TiIrAgAl6 (P4mm)

TiIrAgAl6 was derived from TiIrCuAl6 (P4mm; itself made from Al2Cu by substitution) by replacing Cu by Ag.

How was it computed?
We optimised the atoms and lattice with plane-wave r2SCAN in our DFT code, keeping the symmetry. For comparison we relaxed it with PBEsol (our DFT code) and the machine-learned potential PET-OMat-S.

Computing times, on virtual CPUs of a shared AMD EPYC server
Method | k-points | One run
r2SCAN (our DFT code) | 8×8×4 | 63 s on 1 CPU
r2SCAN (GPAW) | 8×8×4 | not given
PBEsol (our DFT code) | 8×8×4 | 39 s on 1 CPU
SCAN (VASP) | 8×8×4 | not given
MS-PBEl (VASP) | 8×8×4 | not given
HSE06 (our DFT code) | 8×8×4 | 89 s on 4 CPUs
HISS (our DFT code) | 8×8×4 | 1.7 min on 4 CPUs
PET-OMat-S | n/a | under 1 s on 1 CPU
PBEsol+DMFT (w2dynamics) | 8×8×4 | not given
One run is the wall time to compute the 9-atom cell from scratch, at fixed geometry with those k-points, plus any analysis of its bands, orbitals and charges, which differs between methods. DMFT's k-points and times are for primitive cells, which can have fewer atoms, and one run covers its bands and all the iterations of its loop.

A machine-learned potential finds that this structure, once disturbed, distorts and gains at least 14 meV per atom. The density of states is a broadened average over interpolated bands, and can be 20% or more from the value at the Fermi level itself.

What does the calculation predict?
Property | r2SCAN | PBEsol | PET-OMat-S
Formation energy (eV/atom) | −0.200 | −0.174 | −0.188
Volume per atom (Å³) | 18.35 | 18.14 | 18.70
Bulk modulus (GPa) | n/a | 103 | 91
Density of states at E_F (states/eV per atom) | 0.37 | 0.40 | n/a
Shear modulus (GPa) | n/a | 52 | 32
Debye temperature from elasticity (K) | n/a | 399 | 316

It has no band gap in r2SCAN. It has none in HSE06 or HISS either. Dynamical mean-field theory (PBEsol+DMFT in w2dynamics; U = 3.7 eV and J = 0.57 eV on Ti d) describes the paramagnet at 600 K. Such results depend on U and J. The paramagnet is a Fermi liquid. It has a mass enhancement of 1.1 and no large unscreened d moment.

What is known of its stability?
At 0 K, PBEsol finds no imaginary vibration at the zone centre, though PET-OMat-S finds it unstable, with imaginary vibration in a supercell of 36 atoms (down to 170i cm⁻¹).

Where are the atoms?
{"space_group": "P4mm (No. 99)", "abc_angstrom": [4.294, 4.294, 8.958], "angles": [90, 90, 90], "sites": [["Al", "2c", 0, 0.5, 0.1689], ["Al", "2c", 0, 0.5, 0.5143], ["Al", "2c", 0, 0.5, 0.8172], ["Ti", "1a", 0, 0, 0.9983], ["Ag", "1a", 0, 0, 0.338], ["Ir", "1a", 0, 0, 0.6628]]}